Relaxed structures: TiO2

In TiO2, one O atom in 18 was replaced by N, F or P. All runs used one cell of 27 atoms, in which the atoms and the lattice relaxed.

N substituting for O in TiO2 (P3121), 1 in 18, spin-polarized, relaxed in PBE:
27
Lattice="-2.8782 -4.9731 6.3738 5.7448 0.0069 6.374 -2.8754 4.9819 6.3826" pbc="T T T"
Ti -1.45 -2.421 4.219
O 1.844 1.103 5.273
O -1.826 -1.085 5.385
Ti 2.853 0.023 6.344
Ti -2.869 -0.004 6.435
O 1.784 -1.032 7.362
O 3.863 1.069 7.439
O -1.827 1.007 7.52
O -0.959 3.844 7.489
Ti 1.418 -2.449 8.453
Ti -1.405 2.452 8.555
O -2.892 -2.876 9.529
O 2.861 -2.752 9.503
O -0.032 -2.096 9.504
O 0.013 2.076 9.641
O -2.85 2.876 9.573
O 2.863 2.859 9.577
Ti -1.453 -2.473 10.566
Ti 1.449 2.497 10.666
O -1.872 -1.019 11.601
N -3.961 1.052 11.704
O 1.889 1.093 11.745
O 1.031 3.942 11.691
Ti -2.834 -0.038 12.784
O 1.794 -1.049 13.825
O -1.822 1.069 13.821
Ti 1.402 -2.485 14.872

F substituting for O in TiO2 (P3121), 1 in 18, spin-polarized, relaxed in PBE:
27
Lattice="-2.8433 -5.0318 6.3764 5.7796 -0.0534 6.3766 -2.8774 4.984 6.3231" pbc="T T T"
Ti -1.491 -2.491 4.186
O 1.902 1.056 5.218
O -1.859 -1.131 5.308
Ti 2.906 -0.002 6.315
Ti -2.85 -0.022 6.392
O 1.833 -1.042 7.353
O -1.761 0.991 7.44
O 3.937 1.058 7.381
O -0.954 3.857 7.511
Ti 1.436 -2.465 8.417
Ti -1.365 2.386 8.539
O 2.913 -2.845 9.448
O -2.817 -2.932 9.495
O 0.028 -2.11 9.514
O 0.065 2.018 9.605
O -2.831 2.716 9.597
O 2.935 2.79 9.574
Ti -1.393 -2.549 10.564
Ti 1.503 2.427 10.641
O -1.856 -1.136 11.65
F -4.066 0.914 11.639
O 1.099 3.896 11.64
O 1.919 1.028 11.737
Ti -2.849 -0.135 12.77
O -1.888 1.085 13.681
O 1.886 -1.115 13.84
Ti 1.505 -2.581 14.855

P substituting for O in TiO2 (P3121), 1 in 18, spin-polarized, relaxed in PBE:
27
Lattice="-2.7535 -5.0968 6.438 5.7933 -0.1669 6.4364 -2.8758 4.9744 6.2858" pbc="T T T"
Ti -1.433 -2.397 4.154
O 1.944 1.01 5.137
O -1.808 -1.122 5.38
Ti 2.874 -0.056 6.289
Ti -2.815 -0.053 6.47
O 1.703 -0.978 7.322
O 3.916 0.972 7.38
O -1.729 0.981 7.493
O -0.618 3.744 7.729
Ti 1.515 -2.443 8.381
Ti -1.233 2.296 8.646
O 3.064 -2.646 9.316
O -2.734 -3.027 9.517
O 0.118 -2.204 9.521
O 2.931 2.595 9.636
O 0.12 1.702 9.705
O -2.665 2.736 9.683
Ti -1.292 -2.656 10.569
Ti 1.52 2.226 10.733
P -4.567 0.488 11.637
O -1.708 -1.264 11.681
O 0.985 3.697 11.658
O 1.963 0.878 11.878
Ti -2.641 -0.289 12.884
O -1.695 1.07 13.631
O 1.952 -1.274 13.982
Ti 1.589 -2.772 14.958
